Relaxed structures: Y5Ge6

In Y5Ge6, one Ge atom in 18 (9-fold site) was replaced by Si, Sn or Sb. All runs used one cell of 33 atoms, in which the atoms and the lattice relaxed.

Y5Ge6 (Cmmm), relaxed in PBEsol:
{"group": "Cmmm", "cell": {"a": 3.938, "b": 28.72, "c": 4.209}, "sites": [["Ge", "4i", 0, 0.2812, 0], ["Ge", "4j", 0, 0.0998, 0.5], ["Ge", "4j", 0, 0.4579, 0.5], ["Y", "2a", 0, 0, 0], ["Y", "4i", 0, 0.3852, 0], ["Y", "4j", 0, 0.1992, 0.5]]}

Si substituting for Ge (9-fold site) in Y5Ge6 (Cmmm), 1 in 18, relaxed in r2SCAN:
33
Lattice="-3.9643 0 4.2633 7.9283 0 4.2629 -1.982 14.4908 -4.2631" pbc="T T T"
Y -1.982 14.487 -4.262
Ge -1.982 11.597 -2.132
Ge -0.002 13.27 -2.136
Ge 1.982 6.332 0
Ge -2.015 6.364 0.005
Ge -0.002 8.161 0.006
Y -3.964 11.144 0
Y -0.001 11.176 0.002
Y 3.966 11.176 -0.002
Y -1.982 14.487 -0.001
Ge -1.984 1.216 2.132
Ge 1.984 1.216 2.132
Ge 0 2.895 2.132
Ge 3.966 2.897 2.13
Y -3.971 5.778 2.144
Y 0 5.78 2.132
Y 3.971 5.778 2.119
Y -1.996 8.717 2.127
Y 1.995 8.717 2.136
Y 5.946 8.715 2.131
Ge -1.984 11.6 2.131
Ge 1.984 11.6 2.132
Ge 0 13.277 2.132
Ge 3.966 13.27 2.136
Y 3.964 -0.001 4.263
Y -1.982 3.317 4.263
Y 1.984 3.321 4.261
Y 5.944 3.321 4.266
Ge 2.015 6.364 4.258
Si 3.964 8.094 4.263
Ge 0.002 8.161 4.257
Ge 1.982 1.222 6.395
Ge 3.962 2.897 6.396

Si substituting for Ge (9-fold site) in Y5Ge6 (Cmmm), 1 in 18, relaxed in PBEsol:
33
Lattice="-3.9318 0 4.2092 7.8633 0 4.2088 -1.9657 14.3425 -4.209" pbc="T T T"
Y -1.966 14.339 -4.208
Ge -1.966 11.48 -2.104
Ge -0.001 13.13 -2.109
Ge -1.994 6.299 0.005
Ge 1.966 6.273 0
Ge 0 8.072 0.006
Y -3.932 11.019 0
Y 0 11.052 0.001
Y 3.932 11.052 -0.001
Y -1.966 14.339 -0.001
Ge -1.967 1.208 2.104
Ge 1.967 1.208 2.105
Ge 0 2.864 2.105
Ge 3.933 2.866 2.103
Y -3.938 5.718 2.115
Y 0 5.719 2.105
Y 3.938 5.718 2.094
Y -1.98 8.628 2.098
Y 1.98 8.628 2.111
Y 5.897 8.626 2.104
Ge -1.967 11.482 2.104
Ge 1.967 11.482 2.105
Ge 0 13.136 2.105
Ge 3.933 13.13 2.109
Y 3.932 0 4.209
Y -1.966 3.293 4.209
Y 1.968 3.297 4.207
Y 5.895 3.297 4.211
Ge 1.994 6.299 4.204
Si 3.932 8.016 4.209
Ge 0 8.072 4.203
Ge 1.966 1.212 6.314
Ge 3.93 2.866 6.315

Sn substituting for Ge (9-fold site) in Y5Ge6 (Cmmm), 1 in 18, relaxed in r2SCAN:
33
Lattice="-3.9922 0 4.2835 7.9805 0 4.2798 -1.9942 14.5663 -4.2816" pbc="T T T"
Ge -1.995 11.701 -2.141
Ge 0.02 13.362 -2.127
Y 0 0.012 0
Ge -1.958 6.31 -0.005
Ge 1.995 6.368 -0.001
Ge -0.021 8.183 -0.012
Y -0.005 11.242 -0.003
Y 3.995 11.242 0.001
Y -3.991 11.326 0.001
Ge -1.979 1.232 2.145
Ge 1.978 1.232 2.137
Ge -0.001 2.923 2.141
Ge 3.984 2.888 2.144
Y -3.981 5.778 2.148
Y -0.001 5.8 2.141
Y 3.979 5.778 2.134
Y 1.941 8.765 2.083
Y 5.986 8.801 2.139
Ge -1.99 11.654 2.147
Ge 1.988 11.654 2.135
Ge -0.001 13.336 2.141
Ge 3.971 13.362 2.125
Y -1.942 8.765 2.199
Y -0.002 0.012 4.282
Y 3.99 0.002 4.281
Y -1.997 3.329 4.283
Y 1.989 3.311 4.287
Y 5.99 3.311 4.275
Ge 1.957 6.31 4.287
Ge 0.02 8.183 4.295
Sn 3.99 8.226 4.281
Ge 1.994 1.209 6.423
Ge 3.995 2.888 6.418

Sn substituting for Ge (9-fold site) in Y5Ge6 (Cmmm), 1 in 18, relaxed in PBEsol:
33
Lattice="-3.958 0 4.2289 7.9124 0 4.2255 -1.9772 14.4157 -4.2272" pbc="T T T"
Ge -1.978 11.585 -2.113
Ge 0.022 13.219 -2.097
Y 0.001 0.01 0
Ge -1.939 6.249 -0.007
Ge 1.978 6.308 -0.001
Ge -0.021 8.094 -0.017
Y -0.004 11.114 -0.003
Y 3.961 11.114 0.002
Y -3.957 11.201 0.001
Ge -1.96 1.222 2.118
Ge 1.959 1.222 2.11
Ge -0.001 2.895 2.114
Ge 3.95 2.855 2.118
Y -3.944 5.716 2.118
Y -0.001 5.74 2.114
Y 3.943 5.716 2.11
Y 1.922 8.674 2.059
Y 5.935 8.714 2.112
Ge -1.973 11.533 2.119
Ge 1.972 11.533 2.109
Ge -0.001 13.194 2.114
Ge 3.935 13.219 2.095
Y -1.923 8.674 2.169
Y -0.003 0.01 4.228
Y 3.956 0.004 4.227
Y -1.98 3.306 4.228
Y 1.972 3.287 4.233
Y 5.939 3.287 4.22
Ge 1.938 6.249 4.235
Ge 0.019 8.094 4.245
Sn 3.956 8.141 4.227
Ge 1.977 1.201 6.341
Ge 3.962 2.855 6.335

Sb substituting for Ge (9-fold site) in Y5Ge6 (Cmmm), 1 in 18, relaxed in r2SCAN:
33
Lattice="-4.0159 0 4.2557 8.0278 0 4.2521 -2.006 14.5914 -4.2539" pbc="T T T"
Ge -2.007 11.703 -2.127
Ge 0.011 13.39 -2.111
Y -0.002 0.019 0
Ge -1.905 6.25 -0.019
Ge 2.007 6.385 -0.001
Ge -0.002 8.208 -0.02
Y 0.005 11.26 -0.008
Y 4.009 11.26 0.007
Y -4.015 11.365 0.001
Ge -2 1.232 2.133
Ge 1.999 1.232 2.121
Ge -0.001 2.909 2.127
Ge 4.005 2.902 2.13
Y -3.992 5.805 2.091
Y -0.001 5.804 2.127
Y 1.949 8.783 2.09
Y 6.021 8.803 2.125
Ge -1.996 11.681 2.13
Ge 1.995 11.681 2.124
Ge -0.001 13.36 2.127
Ge 4.003 13.39 2.11
Y 3.991 5.805 2.164
Y -1.951 8.783 2.164
Y 6.028 3.309 4.243
Y 0.001 0.019 4.255
Y 4.013 0.002 4.253
Y -2.009 3.337 4.255
Y 1.999 3.309 4.263
Ge 1.904 6.25 4.274
Ge 0.001 8.208 4.274
Sb 4.013 8.316 4.253
Ge 2.005 1.207 6.381
Ge 4.021 2.902 6.377

Sb substituting for Ge (9-fold site) in Y5Ge6 (Cmmm), 1 in 18, relaxed in PBEsol:
33
Lattice="-3.978 0 4.2041 7.9521 0 4.2005 -1.987 14.4247 -4.2023" pbc="T T T"
Ge -1.988 11.576 -2.101
Ge 0.012 13.229 -2.083
Y -0.001 0.016 0
Ge -1.895 6.198 -0.019
Ge 1.988 6.311 -0.001
Ge -0.004 8.109 -0.021
Y 0.002 11.117 -0.007
Y 3.974 11.117 0.005
Y -3.977 11.219 0.001
Ge -1.982 1.221 2.108
Ge 1.981 1.221 2.095
Ge -0.001 2.875 2.101
Ge 3.97 2.867 2.104
Y -3.954 5.737 2.069
Y -0.001 5.738 2.101
Y 3.953 5.737 2.133
Y -1.932 8.683 2.138
Y 1.931 8.683 2.065
Y 5.964 8.707 2.1
Ge -1.98 11.549 2.105
Ge 1.979 11.549 2.098
Ge -0.001 13.205 2.101
Ge 3.965 13.229 2.082
Y 0 0.016 4.203
Y 3.975 0.004 4.202
Y -1.99 3.311 4.204
Y 1.981 3.285 4.21
Y 5.97 3.285 4.193
Ge 1.894 6.198 4.222
Ge 0.003 8.109 4.224
Sb 3.975 8.201 4.202
Ge 1.986 1.202 6.304
Ge 3.981 2.867 6.3
